Relaxed structures: Ga7Te10

A uniaxial stress strained Ga7Te10 along [1-100]. Positive strain is tensile. The atoms and the rest of the lattice relaxed, so that the only stress is the imposed one.

Ga7Te10 (R32), -2.4% uniaxial strain along [1-100], relaxed in r2SCAN (VASP):
{"group": "C2", "cell": {"a": 14.618, "b": 14.666, "c": 10.178, "beta": 91.96}, "sites": [["Ga", "4c", 0.0424, 0.789, 0.3382], ["Ga", "4c", 0.0427, 0.2965, 0.8319], ["Ga", "4c", 0.0686, 0.5018, 0.4304], ["Ga", "4c", 0.1346, 0.9804, 0.5762], ["Ga", "4c", 0.212, 0.3653, 0.1165], ["Ga", "4c", 0.2298, 0.6543, 0.152], ["Ga", "4c", 0.2467, 0.4106, 0.7462], ["Te", "2a", 0, 0.1751, 0], ["Te", "2b", 0, 0.0837, 0.5], ["Te", "4c", 0.0599, 0.6241, 0.2339], ["Te", "4c", 0.0857, 0.9103, 0.1703], ["Te", "4c", 0.1018, 0.3398, 0.3187], ["Te", "4c", 0.1212, 0.4494, 0.9233], ["Te", "4c", 0.1279, 0.7992, 0.5742], ["Te", "4c", 0.1701, 0.0013, 0.8328], ["Te", "4c", 0.1754, 0.2502, 0.6695], ["Te", "4c", 0.207, 0.7096, 0.9115], ["Te", "4c", 0.2252, 0.5388, 0.5641]]}

Ga7Te10 (R32), -2.4% uniaxial strain along [1-100], relaxed in PBEsol (GPAW):
{"group": "C2", "cell": {"a": 14.377, "b": 14.359, "c": 9.981, "beta": 92.39}, "sites": [["Ga", "4c", 0.04, 0.7887, 0.3338], ["Ga", "4c", 0.0422, 0.2934, 0.83], ["Ga", "4c", 0.0688, 0.5018, 0.4298], ["Ga", "4c", 0.1345, 0.983, 0.575], ["Ga", "4c", 0.2135, 0.3635, 0.1197], ["Ga", "4c", 0.2277, 0.6534, 0.149], ["Ga", "4c", 0.2477, 0.4137, 0.7481], ["Te", "2a", 0, 0.1677, 0], ["Te", "2b", 0, 0.0921, 0.5], ["Te", "4c", 0.0549, 0.6211, 0.2248], ["Te", "4c", 0.082, 0.9136, 0.1625], ["Te", "4c", 0.1051, 0.335, 0.3261], ["Te", "4c", 0.1182, 0.4507, 0.9259], ["Te", "4c", 0.1315, 0.798, 0.5723], ["Te", "4c", 0.1656, 0.0016, 0.8373], ["Te", "4c", 0.1777, 0.2498, 0.6648], ["Te", "4c", 0.2021, 0.7059, 0.9028], ["Te", "4c", 0.2257, 0.5468, 0.5657]]}

Ga7Te10 (R32), -1.2% uniaxial strain along [1-100], relaxed in r2SCAN (VASP):
{"group": "C2", "cell": {"a": 14.647, "b": 14.618, "c": 10.259, "beta": 91.22}, "sites": [["Ga", "4c", 0.0428, 0.2974, 0.8326], ["Ga", "4c", 0.0435, 0.7891, 0.3401], ["Ga", "4c", 0.0688, 0.501, 0.4307], ["Ga", "4c", 0.1343, 0.9804, 0.577], ["Ga", "4c", 0.2118, 0.3654, 0.1157], ["Ga", "4c", 0.2306, 0.6543, 0.1526], ["Ga", "4c", 0.2462, 0.4115, 0.7456], ["Te", "2a", 0, 0.1755, 0], ["Te", "2b", 0, 0.0833, 0.5], ["Te", "4c", 0.0609, 0.6239, 0.2361], ["Te", "4c", 0.087, 0.9111, 0.1732], ["Te", "4c", 0.1009, 0.339, 0.317], ["Te", "4c", 0.1216, 0.4501, 0.9245], ["Te", "4c", 0.1274, 0.7988, 0.5738], ["Te", "4c", 0.1696, 0.0007, 0.832], ["Te", "4c", 0.1758, 0.2504, 0.6705], ["Te", "4c", 0.2077, 0.709, 0.914], ["Te", "4c", 0.2243, 0.5385, 0.5628]]}

Ga7Te10 (R32), -1.2% uniaxial strain along [1-100], relaxed in PBEsol (GPAW):
{"group": "C2", "cell": {"a": 14.399, "b": 14.307, "c": 10.06, "beta": 91.63}, "sites": [["Ga", "4c", 0.0413, 0.7889, 0.3358], ["Ga", "4c", 0.0421, 0.2944, 0.8307], ["Ga", "4c", 0.0692, 0.5009, 0.4302], ["Ga", "4c", 0.1342, 0.9832, 0.576], ["Ga", "4c", 0.2132, 0.3636, 0.1185], ["Ga", "4c", 0.2287, 0.6533, 0.1498], ["Ga", "4c", 0.2473, 0.4146, 0.7475], ["Te", "2a", 0, 0.1682, 0], ["Te", "2b", 0, 0.0918, 0.5], ["Te", "4c", 0.0561, 0.6208, 0.2273], ["Te", "4c", 0.0832, 0.9146, 0.1655], ["Te", "4c", 0.1043, 0.334, 0.3243], ["Te", "4c", 0.1186, 0.4516, 0.927], ["Te", "4c", 0.1311, 0.7977, 0.572], ["Te", "4c", 0.1649, 0.0008, 0.8366], ["Te", "4c", 0.178, 0.2501, 0.6657], ["Te", "4c", 0.2031, 0.705, 0.9056], ["Te", "4c", 0.2248, 0.5466, 0.5645]]}

Ga7Te10 (R32), +1.2% uniaxial strain along [1-100], relaxed in r2SCAN (VASP):
{"group": "C2", "cell": {"a": 14.705, "b": 14.542, "c": 10.429, "beta": 90.2}, "sites": [["Ga", "4c", 0.0434, 0.7003, 0.1653], ["Ga", "4c", 0.0455, 0.211, 0.6567], ["Ga", "4c", 0.0692, 0.5011, 0.5691], ["Ga", "4c", 0.1336, 0.0198, 0.4216], ["Ga", "4c", 0.212, 0.634, 0.8873], ["Ga", "4c", 0.2328, 0.3461, 0.8458], ["Ga", "4c", 0.2454, 0.5868, 0.2564], ["Te", "2a", 0, 0.8231, 0], ["Te", "2b", 0, 0.9174, 0.5], ["Te", "4c", 0.0632, 0.3769, 0.7595], ["Te", "4c", 0.0895, 0.0874, 0.8208], ["Te", "4c", 0.0993, 0.6621, 0.688], ["Te", "4c", 0.1228, 0.5479, 0.0741], ["Te", "4c", 0.1265, 0.2022, 0.427], ["Te", "4c", 0.1682, 0.0007, 0.1695], ["Te", "4c", 0.1761, 0.7492, 0.3276], ["Te", "4c", 0.2093, 0.2918, 0.0801], ["Te", "4c", 0.2227, 0.4625, 0.4401]]}

Ga7Te10 (R32), +1.2% uniaxial strain along [1-100], relaxed in PBEsol (GPAW):
{"group": "C2", "cell": {"a": 14.45, "b": 14.221, "c": 10.225, "beta": 90.2}, "sites": [["Ga", "4c", 0.0421, 0.2965, 0.8322], ["Ga", "4c", 0.0434, 0.7892, 0.3393], ["Ga", "4c", 0.0697, 0.4991, 0.4307], ["Ga", "4c", 0.1335, 0.9832, 0.5777], ["Ga", "4c", 0.2129, 0.3641, 0.1154], ["Ga", "4c", 0.2311, 0.6528, 0.1517], ["Ga", "4c", 0.2464, 0.4163, 0.7456], ["Te", "2a", 0, 0.1693, 0], ["Te", "2b", 0, 0.0911, 0.5], ["Te", "4c", 0.0585, 0.6202, 0.232], ["Te", "4c", 0.0857, 0.9166, 0.172], ["Te", "4c", 0.1029, 0.3327, 0.32], ["Te", "4c", 0.1194, 0.4534, 0.9285], ["Te", "4c", 0.1302, 0.7968, 0.571], ["Te", "4c", 0.1635, 0.9991, 0.8351], ["Te", "4c", 0.1783, 0.2504, 0.6674], ["Te", "4c", 0.2055, 0.7036, 0.9117], ["Te", "4c", 0.2232, 0.5459, 0.5617]]}

Ga7Te10 (R32), +2.4% uniaxial strain along [1-100], relaxed in r2SCAN (VASP):
{"group": "C2", "cell": {"a": 14.738, "b": 14.512, "c": 10.515, "beta": 90.88}, "sites": [["Ga", "4c", 0.0433, 0.6992, 0.165], ["Ga", "4c", 0.0466, 0.211, 0.6549], ["Ga", "4c", 0.0695, 0.5017, 0.569], ["Ga", "4c", 0.1331, 0.0199, 0.4202], ["Ga", "4c", 0.2118, 0.6337, 0.8892], ["Ga", "4c", 0.2341, 0.3465, 0.845], ["Ga", "4c", 0.2449, 0.5863, 0.2581], ["Te", "2a", 0, 0.8222, 0], ["Te", "2b", 0, 0.9179, 0.5], ["Te", "4c", 0.0645, 0.3771, 0.7574], ["Te", "4c", 0.0909, 0.0867, 0.8175], ["Te", "4c", 0.0987, 0.6622, 0.6902], ["Te", "4c", 0.1234, 0.5472, 0.0741], ["Te", "4c", 0.1259, 0.2026, 0.4273], ["Te", "4c", 0.1675, 0.0015, 0.1695], ["Te", "4c", 0.176, 0.7493, 0.3269], ["Te", "4c", 0.2101, 0.2921, 0.0771], ["Te", "4c", 0.2221, 0.463, 0.4418]]}

Ga7Te10 (R32), +2.4% uniaxial strain along [1-100], relaxed in PBEsol (GPAW):
{"group": "C2", "cell": {"a": 14.477, "b": 14.184, "c": 10.309, "beta": 90.5}, "sites": [["Ga", "4c", 0.0422, 0.7025, 0.1669], ["Ga", "4c", 0.0444, 0.2107, 0.6592], ["Ga", "4c", 0.0699, 0.5017, 0.5693], ["Ga", "4c", 0.1331, 0.0168, 0.4216], ["Ga", "4c", 0.2128, 0.6356, 0.8863], ["Ga", "4c", 0.2323, 0.3476, 0.8473], ["Ga", "4c", 0.2458, 0.583, 0.2556], ["Te", "2a", 0, 0.8301, 0], ["Te", "2b", 0, 0.9093, 0.5], ["Te", "4c", 0.0597, 0.3801, 0.7658], ["Te", "4c", 0.087, 0.0824, 0.8249], ["Te", "4c", 0.1022, 0.6678, 0.6826], ["Te", "4c", 0.1198, 0.5457, 0.0711], ["Te", "4c", 0.1297, 0.2036, 0.4296], ["Te", "4c", 0.1627, 0.0017, 0.1657], ["Te", "4c", 0.1783, 0.7495, 0.3318], ["Te", "4c", 0.2067, 0.2969, 0.085], ["Te", "4c", 0.2224, 0.4546, 0.4397]]}

Ga7Te10 (R32), +2.4% uniaxial strain along [1-100], other dimensions held, relaxed in r2SCAN (VASP):
{"group": "C2", "cell": {"a": 14.792, "b": 14.583, "c": 10.509, "beta": 90.77}, "sites": [["Ga", "4c", 0.0433, 0.6991, 0.1651], ["Ga", "4c", 0.0469, 0.2108, 0.6547], ["Ga", "4c", 0.0693, 0.5009, 0.5692], ["Ga", "4c", 0.1331, 0.0205, 0.42], ["Ga", "4c", 0.2115, 0.6335, 0.8892], ["Ga", "4c", 0.2345, 0.3463, 0.8449], ["Ga", "4c", 0.2445, 0.5873, 0.2585], ["Te", "2a", 0, 0.8213, 0], ["Te", "2b", 0, 0.9192, 0.5], ["Te", "4c", 0.0652, 0.3763, 0.7573], ["Te", "4c", 0.0917, 0.0874, 0.8174], ["Te", "4c", 0.0983, 0.6609, 0.6903], ["Te", "4c", 0.1235, 0.5476, 0.0747], ["Te", "4c", 0.1254, 0.2025, 0.4263], ["Te", "4c", 0.1681, 0.0015, 0.1693], ["Te", "4c", 0.1755, 0.7496, 0.3269], ["Te", "4c", 0.211, 0.2915, 0.0772], ["Te", "4c", 0.2223, 0.4641, 0.442]]}

Ga7Te10 (R32), +2.4% uniaxial strain along [1-100], other dimensions held, relaxed in PBEsol (GPAW):
{"group": "C2", "cell": {"a": 14.537, "b": 14.262, "c": 10.303, "beta": 90.37}, "sites": [["Ga", "4c", 0.0424, 0.7019, 0.1669], ["Ga", "4c", 0.0447, 0.211, 0.659], ["Ga", "4c", 0.0698, 0.5011, 0.5693], ["Ga", "4c", 0.133, 0.0177, 0.4213], ["Ga", "4c", 0.2127, 0.6351, 0.8863], ["Ga", "4c", 0.2328, 0.3473, 0.8471], ["Ga", "4c", 0.2458, 0.584, 0.256], ["Te", "2a", 0, 0.8288, 0], ["Te", "2b", 0, 0.911, 0.5], ["Te", "4c", 0.0607, 0.3795, 0.7658], ["Te", "4c", 0.0876, 0.0835, 0.8247], ["Te", "4c", 0.1017, 0.6664, 0.683], ["Te", "4c", 0.1203, 0.5459, 0.0718], ["Te", "4c", 0.1291, 0.2036, 0.4285], ["Te", "4c", 0.1633, 0.0015, 0.1654], ["Te", "4c", 0.1777, 0.7496, 0.3319], ["Te", "4c", 0.2075, 0.296, 0.085], ["Te", "4c", 0.2228, 0.4559, 0.4401]]}
